Relaxed structures: Ca2Pd2Cu

One point defect at a time was put into Ca2Pd2Cu: Ca vacancy; Pd-on-Cu antisite; Pd vacancy. The perfect cell has 30 atoms. Its lattice was held, and the atoms relaxed.

A neutral Ca vacancy in Ca2Pd2Cu (Immm), 30-atom cell, relaxed in r2SCAN:
{"group": "C2", "cell": {"a": 17.363, "b": 8.577, "c": 8.536, "beta": 104.23}, "sites": [["Ca", "2a", 0, 0.3281, 0], ["Ca", "2b", 0, 0.2972, 0.5], ["Ca", "2b", 0, 0.6933, 0.5], ["Ca", "4c", 0.1555, 0.798, 0.8452], ["Ca", "4c", 0.1564, 0.7971, 0.3116], ["Ca", "4c", 0.1668, 0.1978, 0.834], ["Ca", "4c", 0.1709, 0.1987, 0.3349], ["Cu", "4c", 0.0003, 0.0157, 0.2517], ["Cu", "4c", 0.1684, 0.4947, 0.5839], ["Cu", "4c", 0.169, 0.4918, 0.085], ["Pd", "4c", 0.0821, 0.018, 0.0413], ["Pd", "4c", 0.0824, 0.4945, 0.7873], ["Pd", "4c", 0.0826, 0.4942, 0.2955], ["Pd", "4c", 0.0847, 0.9939, 0.5424], ["Pd", "4c", 0.2469, 0.9971, 0.6241], ["Pd", "4c", 0.2481, 0, 0.1233]]}

A neutral Ca vacancy in Ca2Pd2Cu (Immm), 30-atom cell, relaxed in PBEsol:
{"group": "C2", "cell": {"a": 17.165, "b": 8.515, "c": 8.489, "beta": 104.32}, "sites": [["Ca", "2a", 0, 0.3257, 0], ["Ca", "2b", 0, 0.2974, 0.5], ["Ca", "2b", 0, 0.6937, 0.5], ["Ca", "4c", 0.1558, 0.798, 0.845], ["Ca", "4c", 0.1564, 0.7971, 0.3116], ["Ca", "4c", 0.1669, 0.1981, 0.8336], ["Ca", "4c", 0.1708, 0.1989, 0.3353], ["Cu", "4c", 0.0002, 0.0164, 0.2516], ["Cu", "4c", 0.1682, 0.4951, 0.5838], ["Cu", "4c", 0.1686, 0.4908, 0.0847], ["Pd", "4c", 0.0821, 0.4945, 0.7876], ["Pd", "4c", 0.0822, 0.4943, 0.2948], ["Pd", "4c", 0.0826, 0.0176, 0.0414], ["Pd", "4c", 0.085, 0.9944, 0.5425], ["Pd", "4c", 0.2468, 0.997, 0.624], ["Pd", "4c", 0.2478, 0.0004, 0.1232]]}

A neutral Pd-on-Cu antisite in Ca2Pd2Cu (Immm), 30-atom cell, relaxed in r2SCAN:
{"group": "C2/m", "cell": {"a": 17.363, "b": 8.577, "c": 8.536, "beta": 104.23}, "sites": [["Ca", "8j", 0.0004, 0.2993, 0.749], ["Ca", "8j", 0.1648, 0.1964, 0.5811], ["Ca", "8j", 0.1679, 0.1997, 0.0852], ["Cu", "2a", 0, 0, 0], ["Cu", "4i", 0.1658, 0.5, 0.8333], ["Cu", "4i", 0.1664, 0.5, 0.3331], ["Pd", "2c", 0, 0, 0.5], ["Pd", "4i", 0.0814, 0.5, 0.0415], ["Pd", "4i", 0.0816, 0.5, 0.5405], ["Pd", "4i", 0.0878, 0, 0.8054], ["Pd", "4i", 0.0878, 0, 0.2824], ["Pd", "4i", 0.2495, 0, 0.8748], ["Pd", "4i", 0.2496, 0.5, 0.6252]]}

A neutral Pd-on-Cu antisite in Ca2Pd2Cu (Immm), 30-atom cell, relaxed in PBEsol:
{"group": "C2/m", "cell": {"a": 17.165, "b": 8.515, "c": 8.489, "beta": 104.32}, "sites": [["Ca", "8j", 0.0004, 0.2995, 0.749], ["Ca", "8j", 0.1648, 0.1967, 0.5812], ["Ca", "8j", 0.1678, 0.1999, 0.0851], ["Cu", "2a", 0, 0, 0], ["Cu", "4i", 0.1659, 0.5, 0.8333], ["Cu", "4i", 0.1665, 0.5, 0.3332], ["Pd", "2c", 0, 0, 0.5], ["Pd", "4i", 0.0813, 0.5, 0.0414], ["Pd", "4i", 0.0815, 0.5, 0.5404], ["Pd", "4i", 0.0876, 0, 0.8046], ["Pd", "4i", 0.0877, 0, 0.283], ["Pd", "4i", 0.2492, 0, 0.8747], ["Pd", "4i", 0.25, 0, 0.3745]]}

A neutral Pd vacancy in Ca2Pd2Cu (Immm), 30-atom cell, relaxed in r2SCAN:
29
Lattice="8.5361 0 0 0 0 8.5774 -2.134 -8.4151 -4.2887" pbc="T T T"
Ca 0.009 -5.598 -2.593
Ca 4.259 -5.602 -2.594
Ca 2.131 -8.406 -1.697
Pd -0.014 -7.027 0
Pd 4.279 -7.035 0
Cu 2.134 -5.619 0
Cu 6.4 -5.608 0
Pd 0.004 -4.187 0
Pd 4.263 -4.196 0
Pd -0.001 -1.431 0
Pd 4.267 -1.424 0
Cu 2.109 -0.019 0
Cu 6.428 -0.022 0
Ca 2.131 -8.406 1.697
Ca 2.144 -2.803 1.703
Ca 6.392 -2.808 1.698
Ca 0.009 -5.598 2.593
Ca 4.259 -5.602 2.594
Ca 0.003 -0.003 2.559
Pd 2.135 -7.016 4.289
Pd 2.138 -4.237 4.289
Pd 6.4 -4.203 4.289
Cu 0.006 -2.812 4.289
Cu 4.263 -2.806 4.289
Pd 2.126 -1.372 4.289
Pd 6.413 -1.37 4.289
Ca 0.003 -0.003 6.018
Ca 2.144 -2.803 6.875
Ca 6.392 -2.808 6.879

A neutral Pd vacancy in Ca2Pd2Cu (Immm), 30-atom cell, relaxed in PBEsol:
29
Lattice="8.4888 0 0 0 0 8.5152 -2.1222 -8.3158 -4.2576" pbc="T T T"
Ca 0.011 -5.531 -2.573
Ca 4.233 -5.535 -2.572
Ca 2.119 -8.308 -1.685
Pd 4.256 -6.958 0
Pd -0.015 -6.949 0
Cu 2.123 -5.554 0
Cu 6.363 -5.539 0
Pd 0.003 -4.137 0
Pd 4.239 -4.141 0
Pd -0.001 -1.42 0
Pd 4.244 -1.404 0
Cu 2.09 -0.007 0
Cu 6.399 -0.01 0
Ca 2.119 -8.308 1.685
Ca 2.132 -2.769 1.69
Ca 6.356 -2.773 1.686
Ca 0.003 -0.001 2.539
Ca 0.011 -5.531 2.573
Ca 4.233 -5.535 2.572
Pd 2.123 -6.928 4.258
Pd 2.127 -4.19 4.258
Pd 6.364 -4.172 4.258
Cu 0.004 -2.784 4.258
Cu 4.242 -2.776 4.258
Pd 2.113 -1.356 4.258
Pd 6.379 -1.356 4.258
Ca 0.003 -0.001 5.976
Ca 2.132 -2.769 6.825
Ca 6.356 -2.773 6.829
